Crystal record: TaTiNi2 (P4/mmm)

TaTiNi2 was derived from TiRu (Pm-3m) by replacing 50% of the Ti by Ta in an ordered pattern, then replacing Ru by Ni.

The geometry is from r2SCAN (VASP, 450 eV cutoff) under symmetry constraints. Single-point runs followed with RPA@r2SCAN (VASP). Values from the machine-learned potential PET-OMat-S and LDA (VASP) follow a separate relaxation.

Computing times, on virtual CPUs of a shared Intel Xeon server
Method | k-points | One run
r2SCAN (VASP) | 9×9×13 | not given
r2SCAN (GPAW) | 9×9×13 | 2.1 min on 6 CPUs
LDA (VASP) | 9×9×13 | not given
LAK (VASP) | 9×9×13 | not given
TM (VASP) | 9×9×13 | not given
RPA@r2SCAN (VASP) | n/a | not given
PET-OMat-S | n/a | under 1 s on 1 CPU
PBEsol+DMFT (w2dynamics) | 20×12×12 | not given
One run is the wall time to compute the 4-atom cell from scratch, at fixed geometry with those k-points, plus any analysis of its bands, orbitals and charges, which differs between methods. The RPA's time for a cell covers about twenty starts of its program, on the primitive cell and several k-meshes, which count as one run. DMFT's k-points and times are for primitive cells, which can have fewer atoms, and one run covers its bands and all the iterations of its loop.

A machine-learned potential finds that this structure, once disturbed, distorts and gains at least 68 meV per atom. The properties listed below are for a state with no moment on Ni. The RPA's numerical error is about 5 meV per atom in a crystal with a clear gap and 15 in one without, or at times three times that, so it doesn't resolve smaller differences. Its formation energies count from magnetic elements whose own energies can be 0.1 to 0.2 eV per atom off. The Fermi velocity is from interpolated bands, which at times puts it 10 to 20% too low. The density of states is a broadened average over interpolated bands, and can be 20% or more from the value at the Fermi level itself.

The crystal is tetragonal, P4/mmm (No. 123), with a = 4.449 Å, c = 2.797 Å. Its sites are Ta 1a (0, 0, 0); Ti 1c (1/2, 1/2, 0); Ni 2e (0, 1/2, 1/2).

At 0 K, PET-OMat-S finds it unstable, with imaginary vibration at the zone centre (down to 108i cm⁻¹).

Method | Formation energy (eV/atom) | Volume per atom (Å³) | Density of states at E_F (states/eV per atom) | Mean Fermi velocity (10⁵ m/s)
r2SCAN | −0.187 | 13.84 | 1.30 | 3.0
RPA@r2SCAN | −0.182 | n/a | n/a | n/a
PET-OMat-S | −0.229 | 14.07 | n/a | n/a
LDA | −0.234 | 13.23 | 1.33 | 3.1

It has no band gap in r2SCAN, and the states at the Fermi level are mainly Ni d and Ti d. Dynamical mean-field theory (PBEsol+DMFT in w2dynamics; U = 8.5 eV and J = 0.93 eV on Ni d; U = 3.7 eV and J = 0.57 eV on Ti d) describes the paramagnet at 600 K. Such results depend on U and J. The paramagnet is a Fermi liquid. It has a mass enhancement of 1.3 and no large unscreened d moment.